Relaxed structures: Cd6ZnSe3Te4

The amount of Sb in Cd6ZnSe3Te4 was varied, by putting it in place of one Te atom (site 3 of 4) in cells of 42, 28 and 14 atoms. In each cell the atoms and the lattice relaxed.

Cd6ZnSe3Te4 (Cm), relaxed in PBEsol:
{"group": "Cm", "cell": {"a": 14.672, "b": 4.425, "c": 13.235, "beta": 95.7}, "sites": [["Cd", "2a", 0.0086, 0, 0.984], ["Cd", "2a", 0.0659, 0.5, 0.2894], ["Cd", "2a", 0.1384, 0, 0.5863], ["Cd", "2a", 0.2228, 0.5, 0.8576], ["Cd", "2a", 0.2822, 0, 0.1347], ["Cd", "2a", 0.4326, 0, 0.7162], ["Se", "2a", 0.1089, 0.5, 0.6889], ["Se", "2a", 0.1845, 0, 0.9562], ["Se", "2a", 0.3958, 0.5, 0.8156], ["Te", "2a", 0.0238, 0, 0.4038], ["Te", "2a", 0.2503, 0.5, 0.2552], ["Te", "2a", 0.3187, 0, 0.5325], ["Te", "2a", 0.4668, 0, 0.0984], ["Zn", "2a", 0.3499, 0.5, 0.4314]]}

Cd6ZnSe3Te4 (Cm), relaxed in HSE06:
{"group": "Cm", "cell": {"a": 14.836, "b": 4.474, "c": 13.388, "beta": 95.73}, "sites": [["Cd", "2a", 0.0085, 0, 0.9843], ["Cd", "2a", 0.0662, 0.5, 0.2892], ["Cd", "2a", 0.1384, 0, 0.5861], ["Cd", "2a", 0.2223, 0.5, 0.8573], ["Cd", "2a", 0.2824, 0, 0.1344], ["Cd", "2a", 0.4326, 0, 0.7169], ["Se", "2a", 0.1086, 0.5, 0.6886], ["Se", "2a", 0.1843, 0, 0.9562], ["Se", "2a", 0.3956, 0.5, 0.8161], ["Te", "2a", 0.0244, 0, 0.4033], ["Te", "2a", 0.2505, 0.5, 0.2547], ["Te", "2a", 0.3189, 0, 0.5331], ["Te", "2a", 0.4669, 0, 0.0984], ["Zn", "2a", 0.3504, 0.5, 0.4313]]}

Sb substituting for Te (site 3 of 4) in Cd6ZnSe3Te4 (Cm), 8.33% Sb, relaxed in r2SCAN:
42
Lattice="7.4352 -6.6003 -0.0154 -7.4352 -6.6003 0.0154 1.3795 0 -13.4128" pbc="T T T"
Cd 1.221 -8.768 -13.183
Cd 8.659 -6.6 -13.212
Cd 1.221 -4.433 -13.183
Se 6.018 -6.6 -12.852
Se -1.419 -8.799 -12.806
Se -1.419 -4.402 -12.806
Cd 5.297 -8.794 -11.498
Cd -2.132 -6.6 -11.459
Cd 5.297 -4.407 -11.498
Se 2.678 -8.789 -10.956
Se 2.678 -4.411 -10.956
Se -4.76 -6.6 -10.947
Cd 1.981 -10.997 -9.615
Cd 1.984 -6.6 -9.582
Cd 1.981 -2.204 -9.615
Se -0.666 -10.999 -9.248
Se -0.661 -6.6 -9.227
Se -0.666 -2.202 -9.248
Cd 6.174 -6.6 -7.878
Cd -1.248 -8.805 -7.833
Cd -1.248 -4.396 -7.833
Te -4.006 -8.791 -7.165
Te -4.006 -4.41 -7.165
Te 3.436 -6.6 -7.141
Zn 2.838 -8.824 -5.795
Zn 2.838 -4.377 -5.795
Zn -4.622 -6.6 -5.738
Te 7.618 -6.6 -5.453
Te 0.237 -8.796 -5.423
Te 0.237 -4.404 -5.423
Cd -0.58 -10.993 -3.879
Cd -0.654 -6.6 -3.881
Cd -0.579 -2.207 -3.879
Sb -3.359 -6.6 -3.491
Te 4.068 -8.858 -3.433
Te 4.068 -4.343 -3.433
Cd -4.027 -8.678 -1.752
Cd 3.436 -6.6 -1.815
Cd -4.027 -4.522 -1.752
Te 0.662 -6.6 -1.358
Te 0.621 -10.984 -1.325
Te 0.621 -2.217 -1.325

Sb substituting for Te (site 3 of 4) in Cd6ZnSe3Te4 (Cm), 8.33% Sb, relaxed in PBEsol:
42
Lattice="7.3654 -6.5354 -0.0152 -7.3654 -6.5354 0.0153 1.3665 0 -13.2943" pbc="T T T"
Cd 1.214 -8.68 -13.072
Cd 8.585 -6.536 -13.104
Cd 1.214 -4.39 -13.072
Se -1.401 -8.712 -12.693
Se 5.968 -6.535 -12.741
Se -1.401 -4.359 -12.693
Cd 5.251 -8.706 -11.395
Cd -2.111 -6.535 -11.358
Cd 5.251 -4.365 -11.395
Se 2.654 -8.702 -10.862
Se -4.716 -6.535 -10.854
Se 2.654 -4.369 -10.862
Cd 1.96 -10.888 -9.532
Cd 1.963 -6.535 -9.498
Cd 1.96 -2.183 -9.532
Se -0.662 -10.891 -9.161
Se -0.662 -2.18 -9.161
Se -0.657 -6.535 -9.142
Cd -1.241 -8.717 -7.758
Cd 6.108 -6.535 -7.802
Cd -1.241 -4.354 -7.758
Te -3.972 -8.702 -7.104
Te 3.397 -6.535 -7.078
Te -3.972 -4.369 -7.104
Zn 2.813 -8.739 -5.74
Zn -4.585 -6.535 -5.692
Zn 2.813 -4.332 -5.74
Te 0.23 -8.709 -5.373
Te 7.54 -6.535 -5.401
Te 0.23 -4.362 -5.373
Cd -0.58 -10.885 -3.842
Cd -0.644 -6.535 -3.844
Cd -0.58 -2.186 -3.842
Sb -3.327 -6.535 -3.461
Te 4.029 -8.774 -3.398
Te 4.029 -4.297 -3.398
Cd 3.41 -6.535 -1.8
Cd -3.985 -8.593 -1.736
Cd -3.985 -4.478 -1.736
Te 0.661 -6.535 -1.354
Te 0.621 -10.874 -1.32
Te 0.621 -2.197 -1.32

Sb substituting for Te (site 3 of 4) in Cd6ZnSe3Te4 (Cm), 8.33% Sb, relaxed in HSE06:
42
Lattice="7.4432 -6.6279 -0.0128 -7.4432 -6.6279 0.0128 1.3763 0 -13.4297" pbc="T T T"
Cd 1.229 -8.809 -13.213
Cd 8.666 -6.628 -13.233
Cd 1.229 -4.447 -13.213
Se 6.021 -6.628 -12.866
Se -1.415 -8.833 -12.818
Se -1.415 -4.423 -12.818
Cd 5.31 -8.831 -11.509
Cd -2.128 -6.628 -11.469
Cd 5.31 -4.424 -11.509
Se 2.68 -8.828 -10.975
Se -4.766 -6.628 -10.969
Se 2.68 -4.428 -10.975
Cd 1.98 -11.043 -9.638
Cd 1.984 -6.628 -9.609
Cd 1.98 -2.213 -9.638
Se -0.67 -11.045 -9.251
Se -0.67 -2.21 -9.251
Se -0.663 -6.628 -9.229
Cd 6.177 -6.628 -7.881
Cd -1.256 -8.842 -7.841
Cd -1.256 -4.414 -7.841
Te -4.018 -8.828 -7.184
Te 3.433 -6.628 -7.16
Te -4.018 -4.427 -7.184
Zn 2.832 -8.86 -5.805
Zn -4.634 -6.628 -5.753
Zn 2.832 -4.396 -5.805
Te 0.219 -8.833 -5.423
Te 7.609 -6.628 -5.447
Te 0.219 -4.423 -5.423
Cd -0.585 -11.039 -3.884
Cd -0.647 -6.628 -3.882
Cd -0.585 -2.217 -3.884
Sb -3.361 -6.628 -3.49
Te 4.07 -8.9 -3.429
Te 4.07 -4.356 -3.429
Cd 3.442 -6.628 -1.818
Cd -4.034 -8.723 -1.743
Cd -4.034 -4.533 -1.743
Te 0.664 -6.628 -1.357
Te 0.619 -11.036 -1.329
Te 0.619 -2.22 -1.329

Sb substituting for Te (site 3 of 4) in Cd6ZnSe3Te4 (Cm), 12.5% Sb, relaxed in r2SCAN:
28
Lattice="7.4048 2.1995 -0.0284 -0.0027 8.8073 0 -1.396 -4.4032 13.4487" pbc="T T T"
Cd 7.243 2.215 0.214
Cd 7.24 6.596 0.165
Se 4.606 2.192 0.586
Se 4.607 6.614 0.576
Cd 3.905 4.407 1.912
Cd 3.895 8.802 1.933
Se 1.281 4.405 2.435
Se 1.281 -0.002 2.475
Cd 0.598 2.217 3.805
Cd 0.589 6.589 3.809
Se 5.36 4.404 4.158
Se 5.354 8.803 4.174
Cd 4.783 2.206 5.562
Cd 4.775 6.596 5.567
Te 2.029 2.208 6.253
Te 2.023 6.598 6.256
Zn 1.44 4.401 7.641
Zn 1.471 0.002 7.655
Te 6.24 2.193 7.986
Te 6.235 6.598 7.991
Cd 5.391 -0.003 9.528
Cd 5.427 4.391 9.533
Sb 2.663 0.005 9.949
Te 2.644 4.403 10.013
Cd 2.036 -2.11 11.644
Cd 2.009 2.115 11.645
Te -0.76 -2.213 12.1
Te -0.779 2.221 12.116

Sb substituting for Te (site 3 of 4) in Cd6ZnSe3Te4 (Cm), 12.5% Sb, relaxed in PBEsol:
28
Lattice="7.3355 2.179 -0.0293 -0.0017 8.7219 -0.0001 -1.3855 -4.3607 13.3331" pbc="T T T"
Cd 7.179 2.194 0.208
Cd 7.179 6.533 0.152
Se 4.566 2.17 0.579
Se 4.57 6.551 0.568
Cd 3.872 4.365 1.894
Cd 3.862 8.716 1.918
Se 1.27 4.363 2.408
Se 1.27 -0.002 2.453
Cd 0.591 2.198 3.771
Cd 0.583 6.523 3.775
Se 5.307 4.362 4.126
Se 5.302 8.718 4.143
Cd 4.734 2.186 5.52
Cd 4.725 6.532 5.524
Te 2.005 2.187 6.197
Te 1.999 6.534 6.201
Zn 1.453 0.004 7.585
Zn 1.426 4.358 7.58
Te 6.177 2.172 7.919
Te 6.171 6.535 7.924
Cd 5.34 -0.002 9.447
Cd 5.369 4.349 9.451
Sb 2.637 0.006 9.864
Te 2.618 4.36 9.933
Cd 2.018 -2.091 11.544
Cd 1.99 2.097 11.547
Te -0.75 -2.195 11.989
Te -0.769 2.201 12.005

Sb substituting for Te (site 3 of 4) in Cd6ZnSe3Te4 (Cm), 12.5% Sb, relaxed in HSE06:
28
Lattice="7.4043 2.2047 -0.0244 -0.0082 8.8463 0.0012 -1.3866 -4.42 13.4739" pbc="T T T"
Cd 7.256 2.222 0.201
Cd 7.243 6.626 0.164
Se 4.613 2.203 0.593
Se 4.608 6.64 0.588
Cd 3.912 4.424 1.925
Cd 3.902 8.842 1.942
Se 1.28 4.425 2.439
Se 1.284 0 2.471
Cd 0.598 2.225 3.801
Cd 0.586 6.622 3.803
Se 5.358 4.418 4.181
Se 5.349 8.841 4.196
Cd 4.784 2.212 5.584
Cd 4.769 6.623 5.579
Te 2.023 2.217 6.257
Te 2.013 6.626 6.257
Zn 1.477 0.001 7.662
Zn 1.432 4.422 7.652
Te 6.226 2.195 8.021
Te 6.214 6.615 8.014
Cd 5.415 -0.018 9.55
Cd 5.429 4.405 9.563
Sb 2.666 0.009 9.979
Te 2.644 4.422 10.039
Cd 2.053 -2.129 11.676
Cd 2.017 2.135 11.681
Te -0.754 -2.211 12.119
Te -0.774 2.232 12.139

Sb substituting for Te (site 3 of 4) in Cd6ZnSe3Te4 (Cm), 25% Sb, relaxed in r2SCAN:
14
Lattice="0 -4.3673 0 -7.4288 2.1837 0.024 1.3935 -0.0001 -13.4914" pbc="T T T"
Cd 1.232 0 -13.271
Se -1.403 0 -12.879
Cd -2.124 -2.184 -11.523
Se -4.748 -2.184 -11.007
Cd -5.463 0 -9.651
Se -0.67 -2.184 -9.279
Cd -1.251 0 -7.856
Te -4.018 0 -7.207
Zn -4.57 -2.184 -5.789
Te 0.226 0 -5.453
Cd -0.604 -2.184 -3.886
Sb -3.348 -2.184 -3.498
Cd -3.975 0 -1.779
Te -6.772 0 -1.325

Sb substituting for Te (site 3 of 4) in Cd6ZnSe3Te4 (Cm), 25% Sb, relaxed in PBEsol:
14
Lattice="0 -4.3443 0 -7.3457 2.1722 0.0178 1.3672 -0.0001 -13.3316" pbc="T T T"
Cd 1.212 0 -13.126
Se -1.396 0 -12.727
Cd -2.103 -2.172 -11.392
Se -4.703 -2.172 -10.885
Cd -5.407 0 -9.548
Se -0.672 -2.172 -9.162
Cd -1.244 0 -7.762
Te -3.983 0 -7.125
Zn -4.518 -2.172 -5.725
Te 0.215 0 -5.38
Cd -0.609 -2.172 -3.843
Sb -3.327 -2.172 -3.439
Cd -3.921 0 -1.769
Te -6.695 0 -1.322

Sb substituting for Te (site 3 of 4) in Cd6ZnSe3Te4 (Cm), 25% Sb, relaxed in HSE06:
14
Lattice="0 -4.3673 0 -7.4461 2.1837 0.0284 1.4045 -0.0001 -13.5503" pbc="T T T"
Cd 1.249 0 -13.333
Se -1.391 0 -12.927
Cd -2.114 -2.184 -11.562
Se -4.75 -2.184 -11.06
Cd -5.469 0 -9.699
Se -0.663 -2.184 -9.312
Cd -1.253 0 -7.887
Te -4.025 0 -7.25
Zn -4.588 -2.184 -5.823
Te 0.214 0 -5.473
Cd -0.592 -2.184 -3.899
Sb -3.346 -2.184 -3.516
Cd -3.993 0 -1.761
Te -6.792 0 -1.326
